Relaxed structures: AlAs

In AlAs, one Al atom in 18 was replaced by Si, Zn or Sn. All runs used one cell of 36 atoms, in which the atoms and the lattice relaxed.

Si substituting for Al in AlAs (P63/mmc), 1 in 18, relaxed in r2SCAN:
{"group": "R-3m", "cell": {"a": 11.253, "c": 17.777}, "sites": [["Al", "3b", 0, 0, 0.5], ["Al", "6c", 0, 0, 0.1691], ["Al", "6c", 0, 0, 0.334], ["Al", "18f", 0, 0.3332, 0], ["Al", "18g", 0, 0.3311, 0.5], ["As", "18h", 0.11, 0.2199, 0.917], ["As", "18h", 0.1105, 0.5553, 0.917], ["As", "18h", 0.1109, 0.2217, 0.5834], ["Si", "3a", 0, 0, 0]]}

Si substituting for Al in AlAs (P63/mmc), 1 in 18, relaxed in PBEsol:
{"group": "R-3m", "cell": {"a": 11.205, "c": 17.841}, "sites": [["Al", "3b", 0, 0, 0.5], ["Al", "6c", 0, 0, 0.1689], ["Al", "6c", 0, 0, 0.334], ["Al", "18f", 0, 0.3328, 0], ["Al", "18g", 0, 0.3319, 0.5], ["As", "18h", 0.1098, 0.2196, 0.9171], ["As", "18h", 0.1106, 0.5553, 0.9171], ["As", "18h", 0.1109, 0.2218, 0.5833], ["Si", "3a", 0, 0, 0]]}

Si substituting for Al in AlAs (P63/mmc), 1 in 18, relaxed in HSE06:
{"group": "R-3m", "cell": {"a": 11.225, "c": 17.781}, "sites": [["Al", "3b", 0, 0, 0.5], ["Al", "6c", 0, 0, 0.1692], ["Al", "6c", 0, 0, 0.3342], ["Al", "18f", 0, 0.3332, 0], ["Al", "18g", 0, 0.331, 0.5], ["As", "18h", 0.1097, 0.2195, 0.9172], ["As", "18h", 0.1106, 0.5553, 0.9171], ["As", "18h", 0.1109, 0.2218, 0.5833], ["Si", "3a", 0, 0, 0]]}

Zn substituting for Al in AlAs (P63/mmc), 1 in 18, relaxed in r2SCAN:
{"group": "R-3m", "cell": {"a": 11.277, "c": 17.756}, "sites": [["Al", "3b", 0, 0, 0.5], ["Al", "6c", 0, 0, 0.1629], ["Al", "6c", 0, 0, 0.3322], ["Al", "18f", 0, 0.333, 0], ["Al", "18g", 0, 0.3331, 0.5], ["As", "18h", 0.1093, 0.5546, 0.5826], ["As", "18h", 0.1109, 0.2219, 0.2499], ["As", "18h", 0.1111, 0.2222, 0.5833], ["Zn", "3a", 0, 0, 0]]}

Zn substituting for Al in AlAs (P63/mmc), 1 in 18, relaxed in PBEsol:
{"group": "R-3m", "cell": {"a": 11.208, "c": 17.864}, "sites": [["Al", "3b", 0, 0, 0.5], ["Al", "6c", 0, 0, 0.1634], ["Al", "6c", 0, 0, 0.3327], ["Al", "18f", 0, 0.3333, 0], ["Al", "18g", 0, 0.3331, 0.5], ["As", "18h", 0.1097, 0.5548, 0.5831], ["As", "18h", 0.1108, 0.2215, 0.2499], ["As", "18h", 0.1111, 0.2222, 0.5833], ["Zn", "3a", 0, 0, 0]]}

Zn substituting for Al in AlAs (P63/mmc), 1 in 18, relaxed in HSE06:
{"group": "R-3m", "cell": {"a": 11.266, "c": 17.736}, "sites": [["Al", "3b", 0, 0, 0.5], ["Al", "6c", 0, 0, 0.1625], ["Al", "6c", 0, 0, 0.3321], ["Al", "18f", 0, 0.3332, 0], ["Al", "18g", 0, 0.3327, 0.5], ["As", "18h", 0.1087, 0.5544, 0.5825], ["As", "18h", 0.1109, 0.2219, 0.2498], ["As", "18h", 0.111, 0.2221, 0.5834], ["Zn", "3a", 0, 0, 0]]}

Sn substituting for Al in AlAs (P63/mmc), 1 in 18, relaxed in r2SCAN:
{"group": "R-3m", "cell": {"a": 11.319, "c": 17.931}, "sites": [["Al", "3b", 0, 0, 0.5], ["Al", "6c", 0, 0, 0.1715], ["Al", "6c", 0, 0, 0.3343], ["Al", "18f", 0, 0.3343, 0], ["Al", "18g", 0, 0.328, 0.5], ["As", "18h", 0.1049, 0.5524, 0.5789], ["As", "18h", 0.1095, 0.5547, 0.9176], ["As", "18h", 0.1108, 0.2217, 0.5837], ["Sn", "3a", 0, 0, 0]]}

Sn substituting for Al in AlAs (P63/mmc), 1 in 18, relaxed in PBEsol:
{"group": "R-3m", "cell": {"a": 11.273, "c": 17.992}, "sites": [["Al", "3b", 0, 0, 0.5], ["Al", "6c", 0, 0, 0.1707], ["Al", "6c", 0, 0, 0.3335], ["Al", "18f", 0, 0.3335, 0], ["Al", "18g", 0, 0.327, 0.5], ["As", "18h", 0.1042, 0.5521, 0.5785], ["As", "18h", 0.1092, 0.5546, 0.9175], ["As", "18h", 0.1106, 0.2213, 0.5842], ["Sn", "3a", 0, 0, 0]]}

Sn substituting for Al in AlAs (P63/mmc), 1 in 18, relaxed in HSE06:
{"group": "R-3m", "cell": {"a": 11.289, "c": 17.939}, "sites": [["Al", "3b", 0, 0, 0.5], ["Al", "6c", 0, 0, 0.1712], ["Al", "6c", 0, 0, 0.3339], ["Al", "18f", 0, 0.3342, 0], ["Al", "18g", 0, 0.3274, 0.5], ["As", "18h", 0.105, 0.5525, 0.5788], ["As", "18h", 0.1094, 0.5547, 0.9175], ["As", "18h", 0.1107, 0.2214, 0.5839], ["Sn", "3a", 0, 0, 0]]}
